Relaxed structures: CaGa3Ge

In CaGa3Ge, every Ga atom was replaced by Al, Si or Zn. Each began in the structure of CaGa3Ge, and the atoms and the lattice relaxed within its symmetry.

CaGa3Ge (Cm), relaxed in r2SCAN:
{"group": "Cm", "cell": {"a": 6.387, "b": 5.791, "c": 5.885, "beta": 107.84}, "sites": [["Ca", "2a", 0.4986, 0.5, 0.0014], ["Ga", "2a", 0.3983, 0, 0.7748], ["Ga", "4b", 0.0204, 0.22, 0.5088], ["Ge", "2a", 0.1065, 0.5, 0.2177]]}

CaAl3Ge (Cm), relaxed in r2SCAN:
{"group": "Cm", "cell": {"a": 6.11, "b": 6.033, "c": 6.225, "beta": 117.12}, "sites": [["Al", "2a", 0.3895, 0, 0.7693], ["Al", "4b", 0.0109, 0.2455, 0.504], ["Ca", "2a", 0.0112, 0, 0.009], ["Ge", "2a", 0.1217, 0.5, 0.2251]]}

CaSi3Ge (started in Fmm2), relaxed in r2SCAN (doubtful: it relaxed to a cell whose proportions differ from the given one's by over 8%):
{"group": "Cm", "cell": {"a": 6.957, "b": 6.193, "c": 5.656, "beta": 127.89}, "sites": [["Ca", "2a", 0.0046, 0, 0.994], ["Ge", "2a", 0.3699, 0, 0.7245], ["Si", "2a", 0.1543, 0.5, 0.2929], ["Si", "4b", 0.002, 0.25, 0.4885]]}

CaZn3Ge (started in I4mm), relaxed in r2SCAN (doubtful: it relaxed to a cell whose proportions differ from the given one's by over 8%):
{"group": "Cm", "cell": {"a": 5.821, "b": 5.823, "c": 6.172, "beta": 118.07}, "sites": [["Ca", "2a", 0.4962, 0.5, 0.0077], ["Ge", "2a", 0.1045, 0.5, 0.2245], ["Zn", "2a", 0.3794, 0, 0.7743], ["Zn", "4b", 0.4936, 0.2502, 0.5025]]}

CaAl3Ge (Cm), held on the lattice of CaGa3Ge, relaxed in PBEsol:
{"group": "Cm", "cell": {"a": 6.319, "b": 5.749, "c": 5.894, "beta": 108.44}, "sites": [["Al", "2a", 0.381, 0, 0.7831], ["Al", "4b", 0.0194, 0.2336, 0.5054], ["Ca", "2a", 0.4969, 0.5, 0.0014], ["Ge", "2a", 0.1274, 0.5, 0.2162]]}

CaAl3Ge (Cm), held on the lattice of CaGa3Ge, relaxed in r2SCAN:
{"group": "Cm", "cell": {"a": 6.387, "b": 5.792, "c": 5.886, "beta": 107.85}, "sites": [["Al", "2a", 0.383, 0, 0.7812], ["Al", "4b", 0.0231, 0.2312, 0.5068], ["Ca", "2a", 0.4935, 0.5, 0.0007], ["Ge", "2a", 0.1214, 0.5, 0.2159]]}
